Relaxed structures: Cd3ZnS3Se

In Cd3ZnS3Se, every Zn atom was replaced by Mg or Hg. Each began in the structure of Cd3ZnS3Se, and the atoms and the lattice relaxed within its symmetry.

Cd3ZnS3Se (R3m), relaxed in r2SCAN (our DFT code):
{"group": "R3m", "cell": {"a": 8.21, "c": 10.118}, "sites": [["Cd", "9b", 0.007, 0.5035, 0.997], ["S", "9b", 0.0177, 0.5088, 0.7459], ["Se", "3a", 0, 0, 0.7638], ["Zn", "3a", 0, 0, 0.0073]]}

Cd3ZnS3Se (R3m), relaxed in LDA (Quantum ESPRESSO):
{"group": "R3m", "cell": {"a": 8.057, "c": 9.929}, "sites": [["Cd", "9b", 0.0071, 0.5036, 0.9969], ["S", "9b", 0.0174, 0.5087, 0.7459], ["Se", "3a", 0, 0, 0.764], ["Zn", "3a", 0, 0, 0.0075]]}

Cd3MgS3Se (R3m), relaxed in r2SCAN (our DFT code):
{"group": "R3m", "cell": {"a": 8.32, "c": 10.213}, "sites": [["Cd", "9b", 0.007, 0.5035, 0.9975], ["Mg", "3a", 0, 0, 0.0075], ["S", "9b", 0.0081, 0.504, 0.7478], ["Se", "3a", 0, 0, 0.7568]]}

Cd3MgS3Se (R3m), relaxed in LDA (Quantum ESPRESSO):
{"group": "R3m", "cell": {"a": 8.178, "c": 10.027}, "sites": [["Cd", "9b", 0.0068, 0.5034, 0.9973], ["Mg", "3a", 0, 0, 0.0084], ["S", "9b", 0.0061, 0.503, 0.7478], ["Se", "3a", 0, 0, 0.7564]]}

Cd3HgS3Se (R3m), relaxed in PBEsol (our DFT code):
{"group": "R3m", "cell": {"a": 8.347, "c": 10.216}, "sites": [["Cd", "9b", 0.0089, 0.5044, 0.9983], ["Hg", "3a", 0, 0, 0.005], ["S", "9b", 0.1676, 0.3352, 0.0841], ["Se", "3a", 0, 0, 0.7477]]}

Cd3HgS3Se (R3m), relaxed in LDA (Quantum ESPRESSO):
{"group": "R3m", "cell": {"a": 8.263, "c": 10.113}, "sites": [["Cd", "9b", 0.0087, 0.5044, 0.9982], ["Hg", "3a", 0, 0, 0.0053], ["S", "9b", 0.1677, 0.3353, 0.0841], ["Se", "3a", 0, 0, 0.7476]]}

Cd3HgS3Se (R3m), relaxed in MS-B86bl (VASP):
{"group": "R3m", "cell": {"a": 8.485, "c": 10.391}, "sites": [["Cd", "9b", 0.0085, 0.5043, 0.9986], ["Hg", "3a", 0, 0, 0.0029], ["S", "9b", 0.1672, 0.3344, 0.0844], ["Se", "3a", 0, 0, 0.7481]]}
